Magnetic moments of Pd2CrO4 (Fd-3m)

The starting structure is that of CoRh2O4 (Fd-3m), with Co replaced by Cr, and Rh replaced by Pd.

VASP relaxed the atoms and the lattice in PBE+U, with PBE PAW potentials (O, Cr_pv, Pd), a 520 eV cutoff, Gaussian smearing of 0.05 eV, U = 3.7 eV on Cr d and 5×5×5 k-points along the computed cell's own vectors. r2SCAN was run once at that geometry, with no U, from the same starting spins. Its potential for Cr has the 3p shell in the core. The spins are collinear and spin–orbit coupling is left out, so no moment has an orbital part. An atom's moment is the part within a sphere round it, so the atoms' moments needn't add up to the cell's. In a test, such moments on V to Ni lay typically 0.2 to 0.4 μB from measured ordered moments. In a test, a search of spin orders like the one below ended with antiparallel spins for three in four known antiferromagnets, and with parallel ones for seven in eight ferromagnets.

Computing times, on virtual CPUs of a shared Intel Xeon server
Method | k-points | Work | Runs | Total CPU time
PBE+U (VASP) | 5×5×5 | 1 cell of 14 atoms, relaxed | 11 | 7.6 h
r2SCAN (VASP) | 5×5×5 | 1 cell of 14 atoms, fixed geometry | 1 | 7.4 min
A total includes any relaxation, mostly from another method's geometry, and further runs for band edges, spin states, other properties or references, whose cells and meshes can differ.

A machine-learned potential finds that the relaxed structure, once disturbed, distorts and gains about 53 meV per atom or more. In a metal, r2SCAN tends to overstate moments. The PBE+U formation energy is against the pure elements, each relaxed by the same method but with no U on Cr. It includes the fitted corrections of Wang et al. (2021) that the Materials Project uses: −0.687 eV for each O and −1.999 eV for each Cr. In a test on known compounds, such values lay typically 0.05 eV per atom from measured enthalpies, and over 0.18 in one case of ten. It doesn't show whether the crystal is stable against other compounds.

The crystal is cubic (Fd-3m). Its 14-atom cell in extended XYZ format, in Å:
14
Lattice="0 4.4014 4.4014 4.4014 0 4.4014 4.4014 4.4014 0" pbc="T T T"
O 5.447 7.757 5.447
O 7.757 7.757 7.757
O 5.447 5.447 7.757
O 5.557 5.557 3.246
O 5.557 3.246 5.557
O 7.757 5.447 5.447
O 3.246 3.246 3.246
O 3.246 5.557 5.557
Cr 4.401 4.401 4.401
Cr 6.602 6.602 6.602
Pd 3.301 3.301 1.1
Pd 1.1 1.1 1.1
Pd 3.301 1.1 3.301
Pd 1.1 3.301 3.301

Spin moments in μB, in the same order of atoms:
PBE+U: 0.16 0.16 0.16 −0.16 −0.16 0.16 −0.16 −0.16 3.46 −3.46 0.00 0.00 0.00 0.00
r2SCAN: 0.16 0.16 0.16 −0.16 −0.16 0.16 −0.16 −0.16 3.22 −3.22 0.00 0.00 0.00 0.00

Net spin moment of the 14-atom cell: PBE+U gives 0.00 μB, r2SCAN gives 0.00 μB
Formation energy: PBE+U gives −0.976 eV/atom
Volume: PBE+U gives 12.18 Å³ per atom

In PBE+U the state given has antiparallel spins that cancel, and no gap or one of under 0.1 eV. Its spins started with sizes of 4 μB on Cr. The crystal was first relaxed from a start with parallel spins, and two other patterns of signs were then tried at that geometry. The lower lay 207 meV per atom of Cr below the first state, so it was relaxed in its turn and is the one given. The first had parallel spins, with a net moment of 7.34 μB for this cell. An order that wasn't tried may lie lower. The relaxation kept the symmetry of the atoms and their starting spins. Any distortions of under 0.02 Å were then averaged out.